Relaxed structures: FeCoSi2

In FeCoSi2, every Si atom was replaced by Ga, Ge, Sn or Pb. Each began in the structure of FeCoSi2, and the atoms and the lattice relaxed within its symmetry.

FeCoSi2 (P21), spin-polarized, relaxed in PBEsol (VASP):
{"group": "P2_1", "cell": {"a": 4.406, "b": 4.403, "c": 4.408, "beta": 90.3}, "sites": [["Co", "2a", 0.3611, 0.1394, 0.8927], ["Fe", "2a", 0.1408, 0.8588, 0.389], ["Si", "2a", 0.1566, 0.6591, 0.9059], ["Si", "2a", 0.3425, 0.3428, 0.411]]}

FeCoGe2 (P21), spin-polarized, relaxed in PBEsol (VASP):
{"group": "P2_1", "cell": {"a": 4.591, "b": 4.578, "c": 4.592, "beta": 90.28}, "sites": [["Co", "2a", 0.1133, 0.3655, 0.6343], ["Fe", "2a", 0.3853, 0.1358, 0.1344], ["Ge", "2a", 0.0897, 0.8386, 0.84], ["Ge", "2a", 0.4126, 0.6602, 0.34]]}

FeCoGe2 (P21), held on the lattice of FeCoSi2, spin-polarized, relaxed in PBEsol (VASP):
{"group": "P2_1", "cell": {"a": 4.406, "b": 4.403, "c": 4.408, "beta": 90.3}, "sites": [["Co", "2a", 0.3593, 0.1408, 0.8934], ["Fe", "2a", 0.1409, 0.8581, 0.3909], ["Ge", "2a", 0.1578, 0.6593, 0.9078], ["Ge", "2a", 0.3422, 0.3419, 0.4104]]}
